Relaxed structures: LiZnAs

One point defect at a time was put into LiZnAs: Li-on-Zn antisite; As vacancy; As interstitial. The perfect cell has 48 atoms. Its lattice was held, and the atoms relaxed.

LiZnAs (F-43m), relaxed in r2SCAN+D4:
{"group": "F-43m", "cell": {"a": 5.882}, "sites": [["As", "4d", 0.25, 0.25, 0.75], ["Li", "4a", 0, 0, 0], ["Zn", "4b", 0, 0, 0.5]]}

A neutral Li-on-Zn antisite in LiZnAs (F-43m), 48-atom cell, relaxed in r2SCAN:
{"group": "I-43m", "cell": {"a": 11.81}, "sites": [["As", "8c", 0.1276, 0.1276, 0.1276], ["As", "24g", 0.124, 0.124, 0.6256], ["Li", "2a", 0, 0, 0], ["Li", "8c", 0.249, 0.249, 0.751], ["Li", "12d", 0, 0.25, 0.5], ["Li", "12e", 0, 0, 0.2458], ["Zn", "6b", 0, 0, 0.5], ["Zn", "24g", 0.0029, 0.25, 0.25]]}

A neutral Li-on-Zn antisite in LiZnAs (F-43m), 48-atom cell, relaxed in PBEsol:
{"group": "I-43m", "cell": {"a": 11.748}, "sites": [["As", "8c", 0.1273, 0.1273, 0.1273], ["As", "24g", 0.124, 0.124, 0.6256], ["Li", "2a", 0, 0, 0], ["Li", "8c", 0.2492, 0.2492, 0.7508], ["Li", "12d", 0, 0.25, 0.5], ["Li", "12e", 0, 0, 0.2461], ["Zn", "6b", 0, 0, 0.5], ["Zn", "24g", 0.0027, 0.2501, 0.2501]]}

A neutral Li-on-Zn antisite in LiZnAs (F-43m), 48-atom cell, relaxed in r2SCAN+D4:
{"group": "I-43m", "cell": {"a": 11.764}, "sites": [["As", "8c", 0.1274, 0.1274, 0.1274], ["As", "24g", 0.124, 0.124, 0.6256], ["Li", "2a", 0, 0, 0], ["Li", "8c", 0.2491, 0.2491, 0.7509], ["Li", "12d", 0, 0.25, 0.5], ["Li", "12e", 0, 0, 0.2459], ["Zn", "6b", 0, 0, 0.5], ["Zn", "24g", 0.0028, 0.25, 0.25]]}

A neutral As vacancy in LiZnAs (F-43m), 48-atom cell, spin-polarized, relaxed in r2SCAN:
{"group": "I-43m", "cell": {"a": 11.81}, "sites": [["As", "6b", 0, 0, 0.5], ["As", "24g", 0.0003, 0.2487, 0.2487], ["Li", "8c", 0.107, 0.107, 0.107], ["Li", "24g", 0.1237, 0.3747, 0.3747], ["Zn", "8c", 0.1301, 0.1301, 0.8699], ["Zn", "24g", 0.1249, 0.1249, 0.3734]]}

A neutral As vacancy in LiZnAs (F-43m), 48-atom cell, spin-polarized, relaxed in PBEsol:
{"group": "I-43m", "cell": {"a": 11.748}, "sites": [["As", "6b", 0, 0, 0.5], ["As", "24g", 0.0006, 0.2485, 0.2485], ["Li", "8c", 0.1061, 0.1061, 0.1061], ["Li", "24g", 0.1239, 0.3747, 0.3747], ["Zn", "8c", 0.1301, 0.1301, 0.8699], ["Zn", "24g", 0.125, 0.125, 0.3737]]}

A neutral As vacancy in LiZnAs (F-43m), 48-atom cell, spin-polarized, relaxed in r2SCAN+D4:
{"group": "I-43m", "cell": {"a": 11.764}, "sites": [["As", "6b", 0, 0, 0.5], ["As", "24g", 0.0004, 0.2486, 0.2486], ["Li", "8c", 0.107, 0.107, 0.107], ["Li", "24g", 0.1238, 0.3747, 0.3747], ["Zn", "8c", 0.1296, 0.1296, 0.8704], ["Zn", "24g", 0.125, 0.125, 0.3735]]}

A neutral As interstitial in LiZnAs (F-43m), 48-atom cell, spin-polarized, relaxed in r2SCAN:
49
Lattice="5.9052 -5.9052 5.9052 5.9052 5.9052 -5.9052 -5.9052 5.9052 5.9052" pbc="T T T"
Li 5.367 5.369 -5.367
As 4.342 7.451 -4.342
Zn 3.139 3.241 -3.139
Li 5.929 2.984 -2.934
Li 2.922 5.961 -2.922
Zn 2.887 8.813 -2.887
As 7.381 1.525 -1.476
As 4.455 4.509 -1.455
As 1.476 7.379 -1.476
As 0.644 1.175 -0.644
Li 2.746 2.862 -0.206
Zn 0.065 8.813 -0.065
Li 5.883 0.063 -0.021
Zn 8.778 0.074 -0.018
Zn 5.885 2.972 -0.013
Li 0.031 5.96 -0.031
Zn 2.989 5.951 0.036
Zn -0.186 3.24 0.186
As 7.36 -1.396 1.45
As 4.383 1.522 1.43
As 7.343 4.409 1.436
As -1.39 7.451 1.39
As 1.515 -1.497 1.517
As 1.497 4.509 1.503
Li -2.413 5.368 2.413
Zn 5.869 0.045 2.917
Li 2.932 0.063 2.93
Li 5.887 2.946 2.935
Zn 2.94 2.971 2.933
Zn 5.88 5.84 2.928
Zn 2.972 -2.934 2.965
Zn 0.018 0.074 3.032
Li 0.018 2.984 2.977
Zn 0.08 5.979 2.97
Li 2.975 5.968 2.974
Li 6.112 -3.043 3.159
As -3.595 7.08 3.595
As 4.402 -1.396 4.408
As 1.476 1.525 4.429
As 4.388 4.408 4.391
As -1.436 4.409 4.467
Zn 2.935 0.074 5.825
Li 2.928 -2.921 5.887
Li 0.021 0.063 5.928
Li -2.935 2.946 5.923
Zn 0.013 2.972 5.925
Li 2.934 2.984 5.881
Zn -2.928 5.84 5.93
As -1.43 1.522 7.428

A neutral As interstitial in LiZnAs (F-43m), 48-atom cell, spin-polarized, relaxed in PBEsol:
49
Lattice="5.8742 -5.8742 5.8742 5.8742 5.8742 -5.8742 -5.8742 5.8742 5.8742" pbc="T T T"
Li 5.233 5.257 -5.233
Zn 3.097 3.205 -3.097
Li 5.893 2.98 -2.915
Li 2.913 5.93 -2.913
Zn 2.869 8.773 -2.869
As 7.343 1.529 -1.468
As 1.469 7.339 -1.469
As 4.424 4.487 -1.441
As 0.612 1.076 -0.612
Li 2.702 2.811 -0.235
Zn 0.068 8.773 -0.068
Li 5.849 0.075 -0.016
Zn 8.722 0.082 -0.022
Zn 5.859 2.968 -0.009
Li 0.024 5.929 -0.024
Zn 2.977 5.93 0.04
Zn -0.159 3.204 0.159
As 7.315 -1.387 1.45
As 4.359 1.533 1.422
As 7.306 4.405 1.434
As -1.395 7.423 1.395
As 1.505 -1.47 1.504
As -1.542 1.548 1.542
As 1.496 4.487 1.487
Li -2.295 5.257 2.295
Zn 2.952 -2.906 2.946
Li 2.921 0.075 2.913
Zn 5.834 0.056 2.897
Li 5.86 2.942 2.923
Zn 2.928 2.968 2.922
Zn 5.849 5.837 2.912
Zn 0.022 0.082 3.026
Li 0.022 2.98 2.956
Li 2.962 5.949 2.953
Zn 0.089 5.957 2.959
Li 6.109 -3.063 3.172
As -3.548 6.951 3.548
As 4.387 -1.387 4.378
As 1.468 1.529 4.406
As -1.434 4.405 4.442
As 4.371 4.405 4.369
Zn 2.915 0.082 5.785
Li 2.918 -2.894 5.852
Li 0.016 0.075 5.899
Li -2.923 2.942 5.888
Zn 0.009 2.968 5.889
Li 2.915 2.98 5.856
Zn -2.912 5.837 5.9
As -1.422 1.533 7.389

A neutral As interstitial in LiZnAs (F-43m), 48-atom cell, spin-polarized, relaxed in r2SCAN+D4:
49
Lattice="5.8822 -5.8822 5.8822 5.8822 5.8822 -5.8822 -5.8822 5.8822 5.8822" pbc="T T T"
Li 5.337 5.341 -5.337
As 4.326 7.423 -4.326
Zn 3.126 3.228 -3.126
Li 5.906 2.973 -2.922
Li 2.911 5.937 -2.911
Zn 2.875 8.782 -2.875
As 7.353 1.52 -1.47
As 1.471 7.35 -1.471
As 4.437 4.492 -1.448
As 0.638 1.163 -0.638
Li 2.732 2.85 -0.209
Zn 0.066 8.782 -0.066
Li 5.86 0.063 -0.02
Zn 8.745 0.074 -0.018
Zn 5.862 2.96 -0.013
Li 0.031 5.937 -0.031
Zn 2.978 5.929 0.037
Zn -0.185 3.228 0.185
As 7.33 -1.39 1.445
As 4.365 1.518 1.424
As 7.315 4.392 1.43
As -1.385 7.423 1.385
As 1.508 -1.49 1.511
As 1.493 4.492 1.496
Li -2.395 5.34 2.395
Zn 5.846 0.047 2.905
Li 2.921 0.063 2.919
Li 5.864 2.935 2.923
Zn 2.928 2.96 2.921
Zn 5.858 5.82 2.918
Zn 2.961 -2.922 2.954
Zn 0.018 0.074 3.02
Li 0.019 2.973 2.965
Li 2.964 5.945 2.962
Zn 0.079 5.956 2.96
Li 6.091 -3.032 3.15
As -3.578 7.045 3.578
As 4.386 -1.39 4.389
As 1.47 1.52 4.412
As -1.43 4.392 4.45
As 4.371 4.392 4.374
Zn 2.922 0.074 5.804
Li 2.917 -2.909 5.863
Li 0.02 0.063 5.905
Li -2.923 2.935 5.9
Zn 0.013 2.96 5.902
Li 2.922 2.973 5.859
Zn -2.918 5.82 5.906
As -1.424 1.518 7.4
